Relaxed structures: MoAl5

In MoAl5, one Mo atom in 8 was replaced by Cr or Nb. All runs used one cell of 48 atoms, in which the atoms and the lattice relaxed.

MoAl5 (R-3c), relaxed in PBE:
{"group": "R-3c", "cell": {"a": 4.952, "c": 26.29}, "sites": [["Al", "12c", 0, 0, 0.1692], ["Al", "18e", 0, 0.346, 0.25], ["Mo", "6b", 0, 0, 0]]}

Cr substituting for Mo in MoAl5 (R-3c), 1 in 8, relaxed in PBE:
{"group": "R-3", "cell": {"a": 9.885, "c": 26.242}, "sites": [["Al", "6c", 0, 0, 0.1687], ["Al", "6c", 0, 0, 0.3308], ["Al", "18f", 0.0001, 0.6727, 0.7499], ["Al", "18f", 0.0002, 0.173, 0.75], ["Al", "18f", 0.0006, 0.4996, 0.8306], ["Al", "18f", 0.0022, 0.501, 0.6692], ["Al", "18f", 0.0064, 0.1669, 0.4166], ["Al", "18f", 0.0071, 0.8421, 0.9178], ["Cr", "3a", 0, 0, 0], ["Mo", "3b", 0, 0, 0.5], ["Mo", "9d", 0, 0.5, 0.5], ["Mo", "9e", 0, 0.5, 0]]}

Cr substituting for Mo in MoAl5 (R-3c), 1 in 8, relaxed in r2SCAN:
{"group": "R-3", "cell": {"a": 9.788, "c": 26.144}, "sites": [["Al", "6c", 0, 0, 0.169], ["Al", "6c", 0, 0, 0.3314], ["Al", "18f", 0.0001, 0.6718, 0.7501], ["Al", "18f", 0.0003, 0.8282, 0.25], ["Al", "18f", 0.0006, 0.5009, 0.3308], ["Al", "18f", 0.0026, 0.5014, 0.169], ["Al", "18f", 0.0052, 0.8384, 0.9166], ["Al", "18f", 0.0061, 0.1649, 0.4177], ["Cr", "3b", 0, 0, 0.5], ["Mo", "3a", 0, 0, 0], ["Mo", "9d", 0, 0.5, 0.5], ["Mo", "9e", 0, 0.5, 0]]}

Nb substituting for Mo in MoAl5 (R-3c), 1 in 8, relaxed in PBE:
{"group": "R-3", "cell": {"a": 9.922, "c": 26.355}, "sites": [["Al", "6c", 0, 0, 0.1694], ["Al", "6c", 0, 0, 0.3308], ["Al", "18f", 0.0006, 0.5001, 0.1693], ["Al", "18f", 0.0012, 0.1731, 0.2498], ["Al", "18f", 0.0016, 0.3293, 0.7499], ["Al", "18f", 0.0017, 0.5004, 0.3306], ["Al", "18f", 0.0059, 0.168, 0.9161], ["Al", "18f", 0.0072, 0.8405, 0.4169], ["Mo", "3b", 0, 0, 0.5], ["Mo", "9d", 0, 0.5, 0.5], ["Mo", "9e", 0, 0.5, 0], ["Nb", "3a", 0, 0, 0]]}

Nb substituting for Mo in MoAl5 (R-3c), 1 in 8, relaxed in r2SCAN:
{"group": "R-3", "cell": {"a": 9.828, "c": 26.256}, "sites": [["Al", "6c", 0, 0, 0.1689], ["Al", "6c", 0, 0, 0.3309], ["Al", "18f", 0.0006, 0.5005, 0.669], ["Al", "18f", 0.0013, 0.8292, 0.7498], ["Al", "18f", 0.0019, 0.6714, 0.2498], ["Al", "18f", 0.002, 0.5014, 0.8308], ["Al", "18f", 0.0049, 0.8368, 0.4161], ["Al", "18f", 0.0064, 0.1666, 0.9169], ["Mo", "3a", 0, 0, 0], ["Mo", "9d", 0, 0.5, 0.5], ["Mo", "9e", 0, 0.5, 0], ["Nb", "3b", 0, 0, 0.5]]}
